Crystal record: LaAlTa2O8 (Cm)

LaAlTa2O8 was built from LuAlNb2O8 (Cm; itself made from AlTaO4 by substitution) by replacing Lu by La, then replacing Nb by Ta.

How was it computed?
r2SCAN: meta-GGA DFT (VASP), gave the structure
HSE06: hybrid DFT (VASP), at the r2SCAN geometry
PBE: plane-wave DFT (VASP), relaxed for itself

Computing times, on virtual CPUs of a shared server
Method | k-points | One run
r2SCAN (VASP) | 7×7×4 | not given
r2SCAN (GPAW) | 7×7×4 | 30 min on 8 CPUs
PBE (VASP) | 7×7×4 | not given
mBJ (VASP) | 7×7×4 | not given
HSE06 (VASP) | 4×4×2 | not given
One run is the wall time to compute the 12-atom cell from scratch, at fixed geometry with those k-points, plus any analysis of its bands, orbitals and charges, which differs between methods.

A machine-learned potential finds that this structure, once disturbed, distorts and gains at least 66 meV per atom.

Where are the atoms?
data_LaAlTa2O8
_symmetry_space_group_name_H-M 'Cm'
_symmetry_Int_Tables_number 8
_cell_length_a 12.7
_cell_length_b 3.87
_cell_length_c 7.595
_cell_angle_alpha 90
_cell_angle_beta 111.87
_cell_angle_gamma 90
loop_
_atom_site_label
_atom_site_fract_x
_atom_site_fract_y
_atom_site_fract_z
O1 0.6323 0 0.2407
O2 0.3552 0 0.8037
O3 0.0552 0 0.815
O4 0.9703 0 0.0928
O5 0.8464 0 0.5239
O6 0.1243 0 0.5086
O7 0.7356 0 0.829
O8 0.2421 0 0.163
Al1 0.1871 0 0.7655
Ta1 0.1205 0 0.2628
Ta2 0.9 0 0.7815
La1 0.831 0 0.2135

What does the calculation predict?
Method | Band gap (eV) | Formation energy (eV/atom) | Volume per atom (Å³) | Harmonic-mean electron mass (m_e)
r2SCAN | 3.72 | −3.173 | 14.43 | 1.044
HSE06 | 4.76 | n/a | n/a | n/a
PBE | 3.39 | −2.921 | 14.87 | 1.195

In r2SCAN the gap is indirect; the valence edge is mainly O p; the conduction edge is mainly Ta d.

What is known of its stability?
At 0 K, the machine-learned potential MACE-MPA-0 finds it unstable, with imaginary vibration in a supercell of 48 atoms (down to 111i cm⁻¹).